Relaxed structures: AgCu

Films of AgCu with (11-20) faces were cut to different thicknesses. Each has the bulk's composition, and bare surfaces. Indices refer to the conventional cell of the ordered crystal (R-3m). On the cubic axes of the simpler crystal in which Cu and Ag aren't told apart, (11-20) is of the type {110}. The in-plane lattice was held at the bulk's, and all atoms relaxed.

AgCu (R-3m), relaxed in vdW-DF-cx (SIESTA):
{"group": "R-3m", "cell": {"a": 2.767, "c": 13.106}, "sites": [["Ag", "3b", 0, 0, 0.5], ["Cu", "3a", 0, 0, 0]]}

The (11-20) surface of AgCu (R-3m), 4.1 Å film, relaxed in r2SCAN (VASP):
6
Lattice="4.6501 -0.0028 0 -1.6561 4.5165 0 0 0 15.7548" pbc="T T F"
Ag 2.325 -0.001 6.463
Cu -0.828 2.258 6.694
Cu 0 0 7.877
Ag 1.497 2.257 7.877
Cu -0.828 2.258 9.061
Ag 2.325 -0.001 9.292

The (11-20) surface of AgCu (R-3m), 4.1 Å film, relaxed in PBEsol (VASP):
6
Lattice="4.6129 -0.0002 0 -1.6403 4.4736 0 0 0 15.7548" pbc="T T F"
Ag 2.306 0 6.481
Cu -0.82 2.237 6.695
Cu 0 0 7.877
Ag 1.486 2.237 7.877
Cu -0.82 2.237 9.06
Ag 2.306 0 9.274

The (11-20) surface of AgCu (R-3m), 4.1 Å film, relaxed in vdW-DF-cx (SIESTA):
6
Lattice="4.6514 0.0043 0 -1.6497 4.499 0 0 0 15.7548" pbc="T T F"
Ag 2.326 0.002 6.431
Cu -0.825 2.249 6.676
Cu 0 0 7.877
Ag 1.501 2.252 7.877
Cu -0.825 2.249 9.079
Ag 2.326 0.002 9.324

The (11-20) surface of AgCu (R-3m), 5.5 Å film, relaxed in vdW-DF-cx (SIESTA):
8
Lattice="4.6514 0.0043 0 -1.6497 4.499 0 0 0 17.1323" pbc="T T F"
Ag 2.326 0.002 6.418
Cu -0.825 2.249 6.788
Cu 0 0 7.825
Ag 1.501 2.252 7.837
Ag 2.326 0.002 9.295
Cu -0.825 2.249 9.307
Cu 0 0 10.344
Ag 1.501 2.252 10.714

The (11-20) surface of AgCu (R-3m), 6.9 Å film, relaxed in vdW-DF-cx (SIESTA):
10
Lattice="4.6514 0.0043 0 -1.6497 4.499 0 0 0 18.5097" pbc="T T F"
Ag 2.326 0.002 6.412
Cu -0.825 2.249 6.776
Ag 1.501 2.252 7.821
Cu 0 0 7.918
Ag 2.326 0.002 9.255
Cu -0.825 2.249 9.255
Cu 0 0 10.592
Ag 1.501 2.252 10.688
Cu -0.825 2.249 11.734
Ag 2.326 0.002 12.098

The (11-20) surface of AgCu (R-3m), 8.3 Å film, relaxed in vdW-DF-cx (SIESTA):
12
Lattice="4.6514 0.0043 0 -1.6497 4.499 0 0 0 19.8871" pbc="T T F"
Ag 2.326 0.002 6.393
Cu -0.825 2.249 6.819
Ag 1.501 2.252 7.816
Cu 0 0 7.91
Ag 2.326 0.002 9.229
Cu -0.825 2.249 9.333
Cu 0 0 10.555
Ag 1.501 2.252 10.658
Cu -0.825 2.249 11.977
Ag 2.326 0.002 12.071
Cu 0 0 13.068
Ag 1.501 2.252 13.495
